Crystal record: Hf2Nb2C3N (R3m)

Hf2Nb2C3N was derived from Hf2Zr2C3N (R3m; itself made from Hf4C3N by substitution) by replacing Zr by Nb.

How was it computed?
Structure relaxed by LDA in the program VASP. Relaxed separately: the machine-learned potential PET-MAD-S 1.6.

Computing times, on virtual CPUs of a shared server
Method | k-points | One run
LDA (VASP) | 13×13×13 | 4.1 min on 4 CPUs
PET-MAD-S 1.6 | n/a | under 1 s on 1 CPU
One run is the wall time to compute the 8-atom cell from scratch, at fixed geometry with those k-points, plus any analysis of its bands, orbitals and charges, which differs between methods.

The density of states is a broadened average over interpolated bands, and can be 20% or more from the value at the Fermi level itself. The formation energy's elemental references include diamond-cubic C.

Where are the atoms?
{"space_group": "R3m (No. 160, hexagonal axes)", "abc_angstrom": [3.163, 3.163, 31.101], "angles": [90, 90, 120], "sites": [["C", "3a", 0, 0, 0.7501], ["C", "3a", 0, 0, 0.4987], ["C", "3a", 0, 0, 0.2518], ["N", "3a", 0, 0, 0.9998], ["Nb", "3a", 0, 0, 0.1246], ["Nb", "3a", 0, 0, 0.6248], ["Hf", "3a", 0, 0, 0.8752], ["Hf", "3a", 0, 0, 0.375]]}

What does the calculation predict?
Formation energy (eV/atom): LDA gives −1.112, PET-MAD-S 1.6 gives −1.106
Volume per atom (Å³): LDA gives 11.23, PET-MAD-S 1.6 gives 11.67
Bulk modulus (GPa): PET-MAD-S 1.6 gives 249
Density of states at E_F (states/eV per atom): LDA gives 0.33

It has no band gap in LDA.

What is known of its stability?
At 0 K, PET-MAD-S 1.6 finds no imaginary vibration in a supercell of 32 atoms.